Relaxed structures: CoNi3Si8

In CoNi3Si8, one Ni atom in 6 (site 1 of 2) was replaced by Fe, Cu or Ag. All runs used one cell of 24 atoms, in which the atoms and the lattice relaxed.

Fe substituting for Ni (site 1 of 2) in CoNi3Si8 (Cmmm), 1 in 6, relaxed in PBEsol (VASP):
{"group": "Immm", "cell": {"a": 7.556, "b": 7.564, "c": 10.678}, "sites": [["Co", "2b", 0, 0.5, 0.5], ["Co", "2c", 0, 0, 0.5], ["Fe", "2a", 0, 0, 0], ["Ni", "2d", 0, 0.5, 0], ["Ni", "8k", 0.25, 0.25, 0.25], ["Si", "8l", 0, 0.2457, 0.1237], ["Si", "8l", 0, 0.2514, 0.3772], ["Si", "8m", 0.2476, 0, 0.3752], ["Si", "8m", 0.2495, 0, 0.1219]]}

Fe substituting for Ni (site 1 of 2) in CoNi3Si8 (Cmmm), 1 in 6, relaxed in PBE (our DFT code):
{"group": "Immm", "cell": {"a": 7.633, "b": 7.637, "c": 10.772}, "sites": [["Co", "2b", 0, 0.5, 0.5], ["Co", "2c", 0, 0, 0.5], ["Fe", "2a", 0, 0, 0], ["Ni", "2d", 0, 0.5, 0], ["Ni", "8k", 0.25, 0.25, 0.25], ["Si", "8l", 0, 0.2456, 0.1237], ["Si", "8l", 0, 0.2514, 0.3772], ["Si", "8m", 0.2476, 0, 0.3752], ["Si", "8m", 0.2495, 0, 0.1218]]}

Fe substituting for Ni (site 1 of 2) in CoNi3Si8 (Cmmm), 1 in 6, relaxed in r2SCAN (our DFT code):
{"group": "Immm", "cell": {"a": 7.555, "b": 7.56, "c": 10.677}, "sites": [["Co", "2b", 0, 0.5, 0.5], ["Co", "2c", 0, 0, 0.5], ["Fe", "2a", 0, 0, 0], ["Ni", "2d", 0, 0.5, 0], ["Ni", "8k", 0.25, 0.25, 0.25], ["Si", "8l", 0, 0.2455, 0.1236], ["Si", "8l", 0, 0.2514, 0.3773], ["Si", "8m", 0.2476, 0, 0.3752], ["Si", "8m", 0.2494, 0, 0.1218]]}

Cu substituting for Ni (site 1 of 2) in CoNi3Si8 (Cmmm), 1 in 6, relaxed in PBEsol (VASP):
{"group": "Immm", "cell": {"a": 7.604, "b": 7.611, "c": 10.785}, "sites": [["Co", "2c", 0, 0, 0.5], ["Co", "2d", 0, 0.5, 0], ["Cu", "2a", 0, 0, 0], ["Ni", "2b", 0, 0.5, 0.5], ["Ni", "8k", 0.25, 0.25, 0.25], ["Si", "8l", 0, 0.2451, 0.3765], ["Si", "8l", 0, 0.2582, 0.1262], ["Si", "8m", 0.2456, 0.5, 0.3716], ["Si", "8m", 0.2489, 0, 0.3784]]}

Cu substituting for Ni (site 1 of 2) in CoNi3Si8 (Cmmm), 1 in 6, relaxed in PBE (our DFT code):
{"group": "Immm", "cell": {"a": 7.681, "b": 7.685, "c": 10.89}, "sites": [["Co", "2c", 0, 0, 0.5], ["Co", "2d", 0, 0.5, 0], ["Cu", "2a", 0, 0, 0], ["Ni", "2b", 0, 0.5, 0.5], ["Ni", "8k", 0.25, 0.25, 0.25], ["Si", "8l", 0, 0.245, 0.3765], ["Si", "8l", 0, 0.2583, 0.1263], ["Si", "8m", 0.2456, 0.5, 0.3716], ["Si", "8m", 0.2489, 0, 0.3785]]}

Cu substituting for Ni (site 1 of 2) in CoNi3Si8 (Cmmm), 1 in 6, relaxed in r2SCAN (our DFT code):
{"group": "Immm", "cell": {"a": 7.6, "b": 7.603, "c": 10.761}, "sites": [["Co", "2c", 0, 0, 0.5], ["Co", "2d", 0, 0.5, 0], ["Cu", "2a", 0, 0, 0], ["Ni", "2b", 0, 0.5, 0.5], ["Ni", "8k", 0.25, 0.25, 0.25], ["Si", "8l", 0, 0.245, 0.3765], ["Si", "8l", 0, 0.2582, 0.1263], ["Si", "8m", 0.2456, 0.5, 0.3717], ["Si", "8m", 0.2489, 0, 0.3784]]}

Ag substituting for Ni (site 1 of 2) in CoNi3Si8 (Cmmm), 1 in 6, relaxed in PBEsol (VASP):
{"group": "Immm", "cell": {"a": 7.707, "b": 7.721, "c": 10.779}, "sites": [["Ag", "2a", 0, 0, 0], ["Co", "2c", 0, 0, 0.5], ["Co", "2d", 0, 0.5, 0], ["Ni", "2b", 0, 0.5, 0.5], ["Ni", "8k", 0.25, 0.25, 0.25], ["Si", "8l", 0, 0.2443, 0.3765], ["Si", "8l", 0, 0.2671, 0.1303], ["Si", "8m", 0.2361, 0.5, 0.3672], ["Si", "8m", 0.2483, 0, 0.3786]]}

Ag substituting for Ni (site 1 of 2) in CoNi3Si8 (Cmmm), 1 in 6, relaxed in r2SCAN (our DFT code):
{"group": "Immm", "cell": {"a": 7.697, "b": 7.713, "c": 10.792}, "sites": [["Ag", "2a", 0, 0, 0], ["Co", "2c", 0, 0, 0.5], ["Co", "2d", 0, 0.5, 0], ["Ni", "2b", 0, 0.5, 0.5], ["Ni", "8k", 0.25, 0.25, 0.25], ["Si", "8l", 0, 0.2443, 0.3766], ["Si", "8l", 0, 0.2672, 0.1304], ["Si", "8m", 0.2361, 0.5, 0.3671], ["Si", "8m", 0.2484, 0, 0.3786]]}
